Relaxed structures from a DFT study of Ni on Ti's site in TiO2 (P42/mnm)

They can include metastable forms and reference structures, such as a clean host or a free molecule. Learned potentials proposed many of the starting structures, and made any amorphous part.

A periodic cell (NiO52Ti25, charge -4, net moment 4 μB), relaxed in DD-RSH-CAM:
78
Lattice="9.1927 0 -2.9531 0 4.5963 -8.8593 4.5963 9.1927 0" pbc="T T T"
Ti 11.516 11.502 -10.361
Ti 6.936 6.856 -10.344
O 10.087 8.304 -10.318
O 8.314 10.08 -10.331
O 10.083 12.906 -10.318
O 8.266 5.528 -10.221
Ni 0.005 4.602 -8.851
Ti 9.198 4.595 -8.913
O 3.215 7.81 -8.853
Ti 9.197 9.213 -8.86
O 6.012 10.61 -8.855
O 7.776 12.388 -8.85
Ti 4.611 4.616 -8.847
O 5.99 6.019 -8.831
O 10.608 6.006 -8.848
O 1.467 6.056 -8.849
O 7.773 7.812 -8.84
Ti 4.612 9.178 -8.839
O 10.59 10.603 -8.84
O 12.368 12.39 -8.844
O 5.481 3.713 -7.382
O 3.707 5.491 -7.368
O 8.304 5.509 -7.356
Ti 2.285 6.887 -7.384
Ti 6.931 6.898 -7.374
O 5.494 8.315 -7.378
O 10.091 8.303 -7.371
O 3.715 10.093 -7.368
O 8.309 10.079 -7.372
O 12.898 10.094 -7.393
Ti 6.86 11.522 -7.358
Ti 11.5 11.487 -7.392
O 0.923 3.666 -7.27
O 3.222 3.182 -5.895
O 7.767 3.219 -5.912
Ti 4.597 4.581 -5.887
Ti 9.215 4.612 -5.924
O 6.016 6.005 -5.903
O 10.596 6.001 -5.905
O 3.202 7.798 -5.89
O 7.784 7.794 -5.894
Ti 4.585 9.181 -5.872
Ti 9.201 9.214 -5.908
O 6.032 10.581 -5.884
O 10.578 10.617 -5.9
O 12.877 10.133 -4.525
Ti 2.29 2.304 -4.409
Ti 6.945 2.283 -4.446
O 0.901 3.703 -4.401
O 5.49 3.721 -4.424
O 10.086 3.705 -4.429
O 3.708 5.496 -4.425
O 8.305 5.484 -4.417
Ti 2.301 6.896 -4.423
Ti 6.869 6.896 -4.423
Ti 11.517 6.914 -4.416
O 5.496 8.291 -4.44
O 10.093 8.309 -4.427
O 8.317 10.085 -4.414
O 1.432 1.407 -2.951
O 3.211 3.196 -2.956
Ti 9.191 4.627 -2.954
O 6.028 5.988 -2.955
O 7.808 7.78 -2.963
O 6.022 1.409 -2.945
O 7.786 3.188 -2.94
Ti 4.593 4.578 -2.936
O 10.584 5.989 -2.943
O 12.332 7.743 -2.947
O 3.192 7.791 -2.949
Ti 4.597 9.204 -2.885
Ti 9.19 9.189 -2.95
O 5.532 8.27 -1.572
O 3.717 0.894 -1.477
O 5.486 3.718 -1.466
O 3.712 5.495 -1.478
Ti 6.859 6.947 -1.462
Ti 2.283 2.3 -1.434

A periodic cell (NiO52Ti25, charge -4, net moment 4 μB), relaxed in DD-RSH-CAM:
78
Lattice="9.1927 0 -2.9531 0 4.5963 -8.8593 4.5963 9.1927 0" pbc="T T T"
Ti 6.954 6.849 -10.349
O 10.039 8.365 -10.323
O 8.3 10.108 -10.336
Ti 11.504 11.494 -10.348
O 10.04 12.939 -10.333
O 8.267 5.525 -10.22
O 3.231 7.825 -8.957
Ti 4.597 4.611 -8.855
Ti 9.203 4.594 -8.891
O 1.452 6.051 -8.921
Ti 4.586 9.149 -8.861
Ti 9.202 9.234 -8.87
O 6.007 10.619 -8.861
O 7.768 12.393 -8.858
O 5.989 6.013 -8.848
O 10.575 5.983 -8.758
O 7.775 7.8 -8.841
O 10.584 10.593 -8.794
O 12.406 12.4 -8.762
O 5.492 3.699 -7.387
O 3.747 5.443 -7.367
Ti 2.287 6.89 -7.383
Ti 6.925 6.897 -7.386
Ti 11.473 6.871 -7.378
O 5.496 8.276 -7.389
O 10.073 8.311 -7.368
O 3.755 10.019 -7.382
O 8.291 10.088 -7.366
O 12.907 10.08 -7.397
Ti 6.844 11.518 -7.363
Ti 11.52 11.506 -7.399
O 0.929 3.665 -7.264
O 8.284 5.5 -7.347
O 3.209 3.18 -5.893
O 7.771 3.202 -5.903
Ti 4.596 4.587 -5.91
Ti 9.21 4.616 -5.913
O 6.006 6.004 -5.903
O 10.584 5.985 -5.919
O 7.784 7.788 -5.908
Ti 4.569 9.166 -5.901
Ti 9.197 9.224 -5.91
O 6.02 10.587 -5.89
O 10.576 10.606 -5.898
O 3.199 7.794 -5.838
O 12.862 10.126 -4.553
Ti 2.296 2.3 -4.405
Ti 6.943 2.265 -4.441
O 0.897 3.689 -4.391
O 5.5 3.704 -4.435
O 10.064 3.7 -4.446
O 3.72 5.487 -4.431
O 8.284 5.482 -4.439
Ti 6.873 6.896 -4.429
Ti 11.53 6.913 -4.401
O 5.505 8.285 -4.443
O 10.079 8.312 -4.443
O 8.3 10.086 -4.424
O 10.561 5.963 -3.052
O 1.415 1.403 -2.973
O 3.215 3.201 -2.99
O 7.794 3.168 -2.954
Ti 4.612 4.555 -2.955
O 6.025 5.99 -2.972
O 12.345 7.737 -3.016
O 3.191 7.786 -2.96
O 7.81 7.778 -2.973
O 6.022 1.396 -2.948
Ti 9.209 4.642 -2.948
Ti 4.587 9.183 -2.91
Ti 9.195 9.173 -2.941
O 5.537 8.259 -1.596
O 3.703 0.896 -1.492
O 5.511 3.712 -1.494
O 3.733 5.489 -1.506
Ti 6.846 6.939 -1.467
Ti 2.266 2.284 -1.439
Ni 4.6 9.192 -0.008

A periodic cell (NiO52Ti25, charge -1, net moment 3 μB), relaxed in DD-RSH-CAM:
78
Lattice="9.1927 0 -2.9531 0 4.5963 -8.8593 4.5963 9.1927 0" pbc="T T T"
O 8.29 5.501 -10.294
Ti 6.935 6.856 -10.341
O 10.085 8.299 -10.332
O 8.31 10.079 -10.337
Ti 11.517 11.5 -10.349
O 10.086 12.9 -10.333
Ni 0.002 4.596 -8.859
Ti 4.603 4.602 -8.857
Ti 9.193 4.588 -8.9
O 1.415 6.008 -8.858
O 6 6.002 -8.853
O 10.604 6.005 -8.857
O 3.191 7.784 -8.858
O 7.785 7.787 -8.853
Ti 4.6 9.169 -8.855
Ti 9.195 9.217 -8.868
O 6.002 10.608 -8.858
O 10.599 10.6 -8.858
O 7.779 12.385 -8.86
O 12.383 12.381 -8.86
O 5.485 3.708 -7.385
O 3.706 5.485 -7.38
O 8.303 5.49 -7.374
Ti 2.28 6.882 -7.388
Ti 6.912 6.896 -7.39
O 5.487 8.304 -7.386
O 10.086 8.302 -7.381
O 3.708 10.086 -7.383
O 8.306 10.081 -7.381
O 12.898 10.087 -7.393
Ti 6.865 11.515 -7.383
Ti 11.49 11.48 -7.38
O 0.904 3.691 -7.343
O 3.195 3.187 -5.898
O 7.785 3.189 -5.914
Ti 4.607 4.596 -5.895
Ti 9.203 4.604 -5.924
O 6.007 6.004 -5.903
O 10.601 6.002 -5.909
O 3.193 7.786 -5.902
O 7.786 7.785 -5.908
Ti 4.589 9.186 -5.888
Ti 9.189 9.192 -5.916
O 6.008 10.599 -5.898
O 10.599 10.601 -5.913
O 12.89 10.097 -4.469
Ti 2.305 2.308 -4.433
Ti 6.93 2.272 -4.428
O 0.895 3.702 -4.419
O 5.487 3.708 -4.431
O 10.085 3.702 -4.428
O 3.707 5.488 -4.431
O 8.306 5.485 -4.426
Ti 2.302 6.894 -4.429
Ti 6.882 6.893 -4.422
Ti 11.514 6.905 -4.424
O 5.49 8.299 -4.438
O 10.087 8.304 -4.432
O 8.308 10.081 -4.426
O 1.411 1.408 -2.951
O 6.015 1.403 -2.951
O 3.194 3.188 -2.954
O 7.792 3.181 -2.953
Ti 9.193 4.617 -2.956
O 6.009 6.001 -2.958
O 10.603 6.004 -2.954
O 3.19 7.784 -2.955
O 7.794 7.786 -2.959
O 12.379 7.781 -2.954
Ti 9.189 9.185 -2.955
Ti 4.599 4.571 -2.943
Ti 4.603 9.199 -2.911
O 3.707 0.888 -1.479
Ti 2.276 2.288 -1.463
O 5.482 3.71 -1.474
O 3.708 5.489 -1.479
Ti 6.86 6.929 -1.471
O 5.504 8.287 -1.518

A periodic cell (NiO52Ti25, net moment 2 μB), relaxed in HSE06:
78
Lattice="9.1927 0 -2.9531 0 4.5963 -8.8593 4.5963 9.1927 0" pbc="T T T"
O 8.285 5.513 -10.296
Ti 6.937 6.881 -10.345
O 10.093 8.269 -10.347
O 8.318 10.073 -10.33
Ti 11.501 11.49 -10.298
O 10.086 12.908 -10.326
Ti 4.624 4.636 -8.851
Ti 9.209 4.621 -8.896
O 1.352 5.947 -8.851
O 3.19 7.788 -8.851
O 6.006 10.606 -8.856
O 7.796 12.385 -8.86
O 12.385 12.39 -8.853
O 5.997 6.012 -8.848
O 10.613 6.015 -8.838
O 7.79 7.788 -8.848
Ti 4.608 9.188 -8.849
Ti 9.167 9.197 -8.849
O 10.602 10.594 -8.845
O 5.486 3.717 -7.378
O 3.675 5.499 -7.395
O 8.304 5.49 -7.368
Ti 6.892 6.902 -7.376
O 5.492 8.305 -7.373
O 10.089 8.298 -7.369
O 3.707 10.092 -7.37
O 8.31 10.076 -7.382
O 12.905 10.098 -7.376
Ti 6.885 11.55 -7.417
Ti 11.488 11.484 -7.373
O 0.917 3.691 -7.344
Ti 11.459 6.863 -7.311
Ti 2.377 6.978 -7.279
O 3.198 3.191 -5.908
O 7.787 3.195 -5.902
Ti 4.6 4.583 -5.88
Ti 9.155 4.572 -5.921
O 6 6.01 -5.902
O 10.6 5.993 -5.887
O 3.204 7.802 -5.879
O 7.792 7.789 -5.901
Ti 4.629 9.231 -5.872
Ti 9.2 9.213 -5.909
O 6.01 10.595 -5.906
O 10.596 10.606 -5.905
Ti 2.274 2.292 -4.464
O 12.885 10.109 -4.451
Ti 6.929 2.264 -4.403
O 0.899 3.701 -4.422
O 5.485 3.718 -4.432
O 10.092 3.672 -4.408
O 3.709 5.498 -4.421
O 8.308 5.483 -4.426
Ti 6.908 6.912 -4.446
Ti 11.511 6.896 -4.405
O 5.5 8.304 -4.423
O 10.089 8.307 -4.414
O 8.305 10.088 -4.422
O 1.423 1.42 -2.957
O 3.202 3.201 -2.964
O 7.782 3.192 -2.951
O 6.015 6.003 -2.952
O 7.799 7.785 -2.952
Ti 9.193 9.181 -2.955
O 5.999 1.411 -2.942
Ti 4.669 4.64 -2.945
Ti 9.212 4.625 -2.945
O 10.601 5.999 -2.941
O 3.193 7.791 -2.934
O 12.374 7.779 -2.938
Ni 13.71 9.111 -2.945
Ti 4.617 9.208 -2.902
Ti 2.374 2.386 -1.554
O 3.68 0.902 -1.455
O 5.485 3.716 -1.467
O 3.709 5.498 -1.467
Ti 6.883 6.941 -1.462
O 5.518 8.286 -1.502

A periodic cell (NiO52Ti25, charge -1, net moment 1 μB), relaxed in HSE06:
78
Lattice="9.1927 0 -2.9531 0 4.5963 -8.8593 4.5963 9.1927 0" pbc="T T T"
O 8.285 5.506 -10.294
Ti 6.928 6.866 -10.344
O 10.088 8.296 -10.335
O 8.309 10.082 -10.339
Ti 11.52 11.505 -10.346
O 10.09 12.898 -10.332
Ni 0.002 4.596 -8.859
Ti 4.605 4.6 -8.857
Ti 9.195 4.584 -8.915
O 1.404 5.995 -8.859
O 5.996 6.005 -8.853
O 10.601 6.001 -8.855
O 3.188 7.783 -8.859
O 7.786 7.79 -8.853
Ti 9.203 9.217 -8.869
O 6.002 10.598 -8.859
O 10.599 10.598 -8.856
O 7.789 12.384 -8.861
O 12.383 12.383 -8.856
Ti 4.596 9.163 -8.846
O 5.488 3.706 -7.385
O 3.701 5.487 -7.38
O 8.301 5.492 -7.375
Ti 2.274 6.877 -7.388
Ti 6.92 6.894 -7.389
O 5.488 8.299 -7.384
O 10.09 8.298 -7.382
O 3.704 10.09 -7.381
O 8.305 10.081 -7.383
O 12.895 10.089 -7.391
Ti 6.873 11.502 -7.387
Ti 11.496 11.478 -7.371
O 0.912 3.683 -7.341
O 3.201 3.187 -5.903
O 7.784 3.196 -5.911
Ti 4.607 4.597 -5.899
Ti 9.204 4.611 -5.928
O 6.002 6.001 -5.904
O 10.601 6.002 -5.907
O 3.192 7.787 -5.904
O 7.791 7.788 -5.908
Ti 4.588 9.18 -5.884
Ti 9.19 9.191 -5.913
O 6.01 10.592 -5.9
O 10.592 10.601 -5.909
O 12.882 10.106 -4.471
Ti 2.299 2.31 -4.441
Ti 6.922 2.286 -4.425
O 0.898 3.7 -4.421
O 5.488 3.707 -4.429
O 10.089 3.699 -4.43
O 3.703 5.491 -4.429
O 8.306 5.489 -4.428
Ti 2.303 6.893 -4.429
Ti 6.874 6.896 -4.424
Ti 11.519 6.91 -4.423
O 5.492 8.297 -4.436
O 10.092 8.302 -4.432
O 8.305 10.083 -4.426
O 1.41 1.406 -2.956
O 6.005 1.404 -2.951
O 3.194 3.191 -2.955
O 7.791 3.19 -2.953
Ti 9.197 4.623 -2.965
O 6.008 5.999 -2.958
O 10.605 6.005 -2.953
O 3.193 7.787 -2.956
O 7.797 7.784 -2.959
O 12.389 7.793 -2.953
Ti 9.187 9.187 -2.955
Ti 4.592 4.571 -2.941
Ti 4.601 9.202 -2.895
O 3.703 0.891 -1.48
Ti 2.272 2.284 -1.467
O 5.484 3.707 -1.472
O 3.705 5.493 -1.477
Ti 6.867 6.917 -1.467
O 5.508 8.282 -1.518

A periodic cell (NiO52Ti25, net moment 4 μB), relaxed in DD-RSH-CAM:
78
Lattice="9.1927 0 -2.9531 0 4.5963 -8.8593 4.5963 9.1927 0" pbc="T T T"
O 8.332 5.47 -10.386
Ti 6.917 6.892 -10.347
O 10.089 8.315 -10.336
O 8.314 10.099 -10.334
Ti 11.533 11.535 -10.315
O 10.093 12.907 -10.33
Ni 0.005 4.603 -8.851
Ti 4.611 4.608 -8.851
Ti 9.194 4.602 -8.898
O 1.349 5.946 -8.855
O 6.026 5.998 -8.859
O 3.158 7.751 -8.855
O 7.798 7.779 -8.862
Ti 9.199 9.209 -8.856
O 6.006 10.588 -8.852
O 10.619 10.617 -8.859
O 7.793 12.379 -8.852
O 10.598 6.005 -8.847
Ti 4.587 9.183 -8.845
O 12.399 12.392 -8.847
O 0.871 3.731 -7.435
O 5.495 3.707 -7.37
O 3.713 5.487 -7.379
O 8.312 5.489 -7.387
Ti 2.28 6.872 -7.371
Ti 6.906 6.897 -7.376
Ti 11.491 6.895 -7.366
O 5.483 8.296 -7.377
O 10.088 8.312 -7.38
O 3.712 10.079 -7.375
O 8.309 10.087 -7.38
O 12.903 10.08 -7.362
Ti 6.879 11.505 -7.397
Ti 11.488 11.475 -7.362
O 3.176 3.197 -5.91
O 7.803 3.183 -5.889
Ti 4.604 4.598 -5.894
Ti 9.196 4.6 -5.907
O 6.01 6.006 -5.897
O 10.616 6.023 -5.889
O 3.183 7.775 -5.914
O 7.788 7.791 -5.902
Ti 4.591 9.191 -5.883
Ti 9.194 9.198 -5.897
O 5.995 10.614 -5.911
O 10.623 10.602 -5.891
O 8.334 0.875 -4.363
Ti 2.298 2.319 -4.435
Ti 6.925 2.295 -4.39
O 0.895 3.719 -4.434
O 5.49 3.709 -4.42
O 10.088 3.718 -4.423
O 3.708 5.485 -4.422
O 8.314 5.502 -4.42
Ti 6.89 6.897 -4.419
Ti 11.531 6.934 -4.422
O 5.487 8.308 -4.411
O 10.085 8.311 -4.42
O 8.305 10.088 -4.426
O 1.401 1.408 -2.953
O 6.005 1.42 -2.944
O 3.177 3.178 -2.94
O 7.788 3.207 -2.945
Ti 4.595 4.586 -2.94
Ti 9.233 4.635 -2.944
O 6 6.018 -2.935
O 10.639 6.045 -2.944
O 3.201 7.793 -2.949
O 7.771 7.799 -2.937
O 12.45 7.85 -2.945
Ti 4.61 9.202 -2.903
Ti 9.19 9.194 -2.945
O 3.708 0.889 -1.467
Ti 2.267 2.272 -1.463
O 5.483 3.701 -1.467
O 3.71 5.483 -1.464
Ti 6.886 6.911 -1.448
O 5.467 8.33 -1.41

A periodic cell (NiO52Ti25, charge -1, net moment 3 μB), relaxed in DD-RSH-CAM:
78
Lattice="9.1927 0 -2.9531 0 4.5963 -8.8593 4.5963 9.1927 0" pbc="T T T"
Ti 6.911 6.878 -10.353
Ti 11.512 11.493 -10.36
O 8.307 5.482 -10.342
O 10.085 8.307 -10.33
O 8.299 10.08 -10.332
O 10.075 12.894 -10.334
Ni 0.002 4.596 -8.859
Ti 4.61 4.597 -8.858
Ti 9.195 4.587 -8.929
O 6.013 5.998 -8.865
O 10.607 6.006 -8.864
O 1.475 6.07 -8.858
O 3.216 7.811 -8.858
O 7.788 7.772 -8.863
Ti 9.21 9.211 -8.868
O 6.009 10.605 -8.856
O 7.79 12.383 -8.857
O 12.38 12.376 -8.866
Ti 4.599 9.171 -8.842
O 10.591 10.588 -8.839
O 0.887 3.706 -7.387
O 5.491 3.707 -7.381
O 3.721 5.492 -7.381
O 8.297 5.485 -7.388
Ti 2.285 6.888 -7.397
Ti 6.921 6.892 -7.389
O 5.494 8.304 -7.381
O 10.081 8.298 -7.378
O 3.709 10.078 -7.374
O 8.299 10.079 -7.379
O 12.903 10.088 -7.377
Ti 6.888 11.49 -7.384
Ti 11.501 11.474 -7.385
O 3.187 3.195 -5.908
O 7.787 3.177 -5.904
Ti 4.605 4.603 -5.905
Ti 9.207 4.612 -5.936
O 6.005 6.005 -5.902
O 10.592 5.992 -5.925
O 3.201 7.796 -5.887
O 7.788 7.783 -5.909
Ti 4.585 9.179 -5.875
Ti 9.192 9.186 -5.906
O 6.006 10.611 -5.907
O 10.606 10.594 -5.903
Ti 2.295 2.313 -4.427
Ti 6.907 2.298 -4.427
O 0.89 3.701 -4.436
O 5.494 3.709 -4.432
O 10.085 3.71 -4.437
O 3.712 5.491 -4.433
O 8.299 5.484 -4.431
Ti 2.303 6.893 -4.429
Ti 6.873 6.898 -4.424
Ti 11.508 6.898 -4.414
O 5.496 8.303 -4.423
O 10.072 8.297 -4.431
O 8.302 10.083 -4.431
O 12.906 10.082 -4.425
O 6.004 1.405 -2.954
O 3.202 3.201 -2.972
O 7.785 3.183 -2.955
Ti 9.194 4.615 -2.97
O 10.578 5.978 -2.953
O 12.318 7.718 -2.954
Ti 9.182 9.19 -2.952
O 1.414 1.413 -2.946
Ti 4.584 4.576 -2.942
O 6.005 6.016 -2.948
O 3.186 7.782 -2.948
O 7.781 7.791 -2.947
Ti 4.602 9.199 -2.881
O 3.718 0.895 -1.478
Ti 2.281 2.295 -1.453
O 5.494 3.709 -1.479
O 3.708 5.482 -1.482
Ti 6.884 6.904 -1.46
O 5.486 8.307 -1.469

A periodic cell (NiO52Ti25, charge -4, net moment 2 μB), relaxed in DD-RSH-CAM:
78
Lattice="9.1927 0 -2.9531 0 4.5963 -8.8593 4.5963 9.1927 0" pbc="T T T"
Ti 6.96 6.843 -10.353
O 10.079 8.323 -10.322
O 8.31 10.09 -10.331
Ti 11.497 11.471 -10.341
O 10.085 12.891 -10.322
O 8.252 5.52 -10.226
Ti 4.606 4.624 -8.865
Ti 9.175 4.577 -8.892
O 7.763 7.796 -8.852
Ti 4.572 9.136 -8.854
Ti 9.194 9.242 -8.862
O 6.006 10.626 -8.869
O 7.778 12.388 -8.852
O 5.976 6.009 -8.836
O 10.607 6.018 -8.845
O 1.452 6.055 -8.797
O 3.236 7.833 -8.769
O 10.548 10.572 -8.756
O 12.411 12.42 -8.762
O 5.484 3.708 -7.38
O 3.71 5.482 -7.367
O 8.294 5.515 -7.37
Ti 2.259 6.871 -7.4
Ti 6.927 6.9 -7.384
Ti 11.485 6.891 -7.361
O 5.512 8.31 -7.377
O 10.075 8.289 -7.37
O 3.737 10.082 -7.369
O 8.288 10.062 -7.367
O 12.894 10.08 -7.407
Ti 6.842 11.538 -7.376
Ti 11.51 11.506 -7.408
O 0.926 3.658 -7.268
O 3.219 3.18 -5.912
O 7.76 3.207 -5.915
Ti 4.594 4.573 -5.897
Ti 9.228 4.619 -5.911
O 6.001 6.003 -5.908
O 10.588 5.989 -5.947
O 3.203 7.8 -5.876
O 7.783 7.782 -5.903
Ti 4.567 9.162 -5.895
Ti 9.204 9.212 -5.912
O 6.023 10.586 -5.896
O 10.574 10.6 -5.893
Ti 6.954 2.252 -4.451
O 5.493 8.281 -4.452
O 12.885 10.146 -4.549
Ti 2.279 2.277 -4.423
O 0.902 3.715 -4.413
O 5.489 3.717 -4.434
O 10.021 3.737 -4.444
O 3.709 5.489 -4.437
O 8.269 5.492 -4.435
Ti 6.871 6.884 -4.432
Ti 11.545 6.942 -4.373
O 10.085 8.297 -4.446
O 8.313 10.074 -4.424
O 1.393 1.383 -3.051
O 12.393 7.771 -3.054
O 6.023 1.386 -2.959
O 3.213 3.192 -3.005
Ti 9.217 4.644 -2.972
O 6.016 5.989 -2.96
O 10.558 5.962 -3.042
O 3.198 7.783 -2.972
O 7.821 7.768 -2.977
O 7.776 3.168 -2.944
Ti 4.587 4.55 -2.947
Ti 4.617 9.21 -2.921
Ti 9.192 9.164 -2.944
O 5.563 8.284 -1.597
O 3.751 0.846 -1.486
Ti 2.29 2.294 -1.464
O 5.475 3.699 -1.479
O 3.709 5.464 -1.489
Ti 6.839 6.937 -1.466
Ni 0.013 0.006 -0.004
